Relaxed structures: NpNi2Ge2

A uniaxial stress strained NpNi2Ge2 along [001]. Positive strain is tensile. Indices refer to the conventional cell of the ordered crystal (I4/mmm). The atoms and the rest of the lattice relaxed, so that the only stress is the imposed one.

NpNi2Ge2 (started in P4/mmm), spin-polarized, relaxed in PBEsol (our DFT code) (doubtful):
{"group": "I4/mmm", "cell": {"a": 3.973, "c": 9.821}, "sites": [["Ge", "4e", 0, 0, 0.3738], ["Ni", "4d", 0, 0.5, 0.25], ["Np", "2a", 0, 0, 0]]}

NpNi2Ge2 (P4/mmm), spin-polarized, relaxed in r2SCAN (our DFT code):
{"group": "P4/mmm", "cell": {"a": 4.048, "c": 9.849}, "sites": [["Ge", "2g", 0, 0, 0.371], ["Ge", "2h", 0.5, 0.5, 0.1292], ["Ni", "4i", 0, 0.5, 0.25], ["Np", "1a", 0, 0, 0], ["Np", "1d", 0.5, 0.5, 0.5]]}

NpNi2Ge2 (P4/mmm), +0.5% uniaxial strain along [001], spin-polarized, relaxed in PBEsol (VASP) (doubtful):
{"group": "I4/mmm", "cell": {"a": 3.962, "c": 9.857}, "sites": [["Ge", "4e", 0, 0, 0.3744], ["Ni", "4d", 0, 0.5, 0.25], ["Np", "2a", 0, 0, 0]]}

NpNi2Ge2 (P4/mmm), +0.5% uniaxial strain along [001], spin-polarized, relaxed in r2SCAN (our DFT code):
{"group": "P4/mmm", "cell": {"a": 4.041, "c": 9.898}, "sites": [["Ge", "2g", 0, 0, 0.3711], ["Ge", "2h", 0.5, 0.5, 0.1291], ["Ni", "4i", 0, 0.5, 0.25], ["Np", "1a", 0, 0, 0], ["Np", "1d", 0.5, 0.5, 0.5]]}

NpNi2Ge2 (P4/mmm), +1% uniaxial strain along [001], spin-polarized, relaxed in PBEsol (VASP) (doubtful):
{"group": "I4/mmm", "cell": {"a": 3.954, "c": 9.906}, "sites": [["Ge", "4e", 0, 0, 0.3747], ["Ni", "4d", 0, 0.5, 0.25], ["Np", "2a", 0, 0, 0]]}

NpNi2Ge2 (P4/mmm), +1% uniaxial strain along [001], spin-polarized, relaxed in r2SCAN (our DFT code):
{"group": "P4/mmm", "cell": {"a": 4.033, "c": 9.947}, "sites": [["Ge", "2g", 0, 0, 0.3716], ["Ge", "2h", 0.5, 0.5, 0.129], ["Ni", "4i", 0, 0.5, 0.2499], ["Np", "1a", 0, 0, 0], ["Np", "1d", 0.5, 0.5, 0.5]]}

NpNi2Ge2 (P4/mmm), +1.5% uniaxial strain along [001], spin-polarized, relaxed in PBEsol (our DFT code) (doubtful):
{"group": "I4/mmm", "cell": {"a": 3.95, "c": 9.968}, "sites": [["Ge", "4e", 0, 0, 0.3746], ["Ni", "4d", 0, 0.5, 0.25], ["Np", "2a", 0, 0, 0]]}

NpNi2Ge2 (P4/mmm), +1.5% uniaxial strain along [001], spin-polarized, relaxed in r2SCAN (our DFT code):
{"group": "P4/mmm", "cell": {"a": 4.024, "c": 9.996}, "sites": [["Ge", "2g", 0, 0, 0.3722], ["Ge", "2h", 0.5, 0.5, 0.1289], ["Ni", "4i", 0, 0.5, 0.2498], ["Np", "1a", 0, 0, 0], ["Np", "1d", 0.5, 0.5, 0.5]]}

NpNi2Ge2 (P4/mmm), +1.5% uniaxial strain along [001], other dimensions held, spin-polarized, relaxed in PBEsol (our DFT code) (doubtful):
{"group": "I4/mmm", "cell": {"a": 3.973, "c": 9.968}, "sites": [["Ge", "4e", 0, 0, 0.374], ["Ni", "4d", 0, 0.5, 0.25], ["Np", "2a", 0, 0, 0]]}

NpNi2Ge2 (P4/mmm), +1.5% uniaxial strain along [001], other dimensions held, spin-polarized, relaxed in r2SCAN (our DFT code):
{"group": "P4/mmm", "cell": {"a": 4.049, "c": 9.996}, "sites": [["Ge", "2g", 0, 0, 0.3709], ["Ge", "2h", 0.5, 0.5, 0.1295], ["Ni", "4i", 0, 0.5, 0.25], ["Np", "1a", 0, 0, 0], ["Np", "1d", 0.5, 0.5, 0.5]]}
